Crystal record: Sb2Al2N3P (P3m1)

This crystal was derived from In2Al2N3P (P3m1; itself made from InN by substitution) by replacing In by Sb.

Method
We optimised the atoms and lattice with plane-wave r2SCAN in our DFT code, keeping the symmetry. For comparison we relaxed it with the hybrid HSE06 (our DFT code) and PBEsol (our DFT code).

Computing times, on virtual CPUs of a shared AMD EPYC server
Method | k-points | One run
r2SCAN (our DFT code) | 13×13×3 | 60 s on 1 CPU
r2SCAN (VASP) | 13×13×3 | not given
PBEsol (our DFT code) | 13×13×3 | 28 s on 1 CPU
r2SCAN+SOC (our DFT code) | 13×13×3 | 85 s on 1 CPU
rMS-RPBEl (VASP) | 13×13×3 | not given
HSE06 (our DFT code) | 11×11×3 | 55 s on 4 CPUs
One run is the wall time to compute the 8-atom cell from scratch, at fixed geometry with those k-points, plus any analysis of its bands, orbitals and charges, which differs between methods.

The cell's proportions changed by 32% as it relaxed. A machine-learned potential finds that this structure, once disturbed, distorts and gains at least 126 meV per atom. The formation energy's elemental references include orthorhombic P. HSE06 tends to make a metal's bands too wide and its moments too large, so a GGA is often nearer to measurement. The density of states is a broadened average over interpolated bands, and can be 20% or more from the value at the Fermi level itself.

Structure
The crystal is trigonal (P3m1). Its primitive cell in extended XYZ format, in Å:
8
Lattice="3.1182 0 0 -1.5591 2.7004 0 0 0 14.6876" pbc="T T T"
N 0 0 6.293
N 1.559 0.9 3.823
N 1.559 0.9 8.762
Al 0 0 4.384
Al 1.559 0.9 6.858
P 0 0 13.596
Sb 1.559 0.9 1.523
Sb 0 0 9.987

Properties
Property | Method and value
Formation energy (eV/atom) | r2SCAN gives −0.359, HSE06 gives −0.250, PBEsol gives −0.352
Volume per atom (Å³) | r2SCAN gives 15.46, HSE06 gives 15.27, PBEsol gives 15.08
Density of states at E_F (states/eV per atom) | r2SCAN gives 0.33, HSE06 gives 0.30, PBEsol gives 0.34
Highest phonon at Γ (cm⁻¹) | r2SCAN gives 790, PBEsol gives 769

It has no band gap in r2SCAN, and the states at the Fermi level are mainly P p, Sb p and N p. It has none in HSE06 either. In VASP, r2SCAN gives a formation energy of −0.403 eV/atom. LDA in the program VASP disagrees on the formation energy, giving −0.538 eV/atom.

Stability
At 0 K, r2SCAN finds it unstable, with imaginary vibration at the zone centre (down to 76i cm⁻¹).